Relaxed structures: Ge2SiN4

In Ge2SiN4, one Ge atom in 8 (6-fold site) was replaced by Al, Sb or Bi. All runs used one cell of 28 atoms, in which the atoms and the lattice relaxed.

Al substituting for Ge (6-fold site) in Ge2SiN4 (Imma), 1 in 8, relaxed in PBEsol (VASP):
{"group": "P2/m", "cell": {"a": 5.66, "b": 5.709, "c": 8.08, "beta": 90.21}, "sites": [["Al", "1d", 0.5, 0, 0], ["Ge", "1a", 0, 0, 0], ["Ge", "1f", 0, 0.5, 0.5], ["Ge", "1h", 0.5, 0.5, 0.5], ["Ge", "2m", 0.2521, 0, 0.3764], ["Ge", "2n", 0.2469, 0.5, 0.1206], ["N", "2m", 0.026, 0, 0.7549], ["N", "2m", 0.4759, 0, 0.7544], ["N", "2n", 0.026, 0.5, 0.7441], ["N", "2n", 0.4769, 0.5, 0.7452], ["N", "4o", 0.25, 0.2626, 0.5162], ["N", "4o", 0.2503, 0.2382, 0.984], ["Si", "4o", 0.2535, 0.249, 0.7519]]}

Sb substituting for Ge (6-fold site) in Ge2SiN4 (Imma), 1 in 8, relaxed in PBEsol (VASP) (doubtful):
{"group": "P2/m", "cell": {"a": 5.819, "b": 5.733, "c": 8.158, "beta": 90.48}, "sites": [["Ge", "1a", 0, 0, 0], ["Ge", "1f", 0, 0.5, 0.5], ["Ge", "1h", 0.5, 0.5, 0.5], ["Ge", "2m", 0.2471, 0, 0.6186], ["Ge", "2n", 0.249, 0.5, 0.8734], ["N", "2m", 0.026, 0, 0.2453], ["N", "2m", 0.4688, 0, 0.255], ["N", "2n", 0.0253, 0.5, 0.2571], ["N", "2n", 0.4704, 0.5, 0.2554], ["N", "4o", 0.2397, 0.2446, 0.0179], ["N", "4o", 0.2487, 0.265, 0.4848], ["Sb", "1d", 0.5, 0, 0], ["Si", "4o", 0.2443, 0.2525, 0.2548]]}

Bi substituting for Ge (6-fold site) in Ge2SiN4 (Imma), 1 in 8, relaxed in PBEsol (VASP):
{"group": "P2/m", "cell": {"a": 5.844, "b": 5.772, "c": 8.203, "beta": 90.97}, "sites": [["Bi", "1d", 0.5, 0, 0], ["Ge", "1a", 0, 0, 0], ["Ge", "1f", 0, 0.5, 0.5], ["Ge", "1h", 0.5, 0.5, 0.5], ["Ge", "2m", 0.2531, 0, 0.6153], ["Ge", "2n", 0.2411, 0.5, 0.8764], ["N", "2m", 0.0202, 0, 0.2467], ["N", "2m", 0.4606, 0, 0.2709], ["N", "2n", 0.0227, 0.5, 0.2617], ["N", "2n", 0.4727, 0.5, 0.2561], ["N", "4o", 0.2232, 0.2536, 0.0234], ["N", "4o", 0.247, 0.268, 0.4854], ["Si", "4o", 0.2416, 0.2529, 0.257]]}
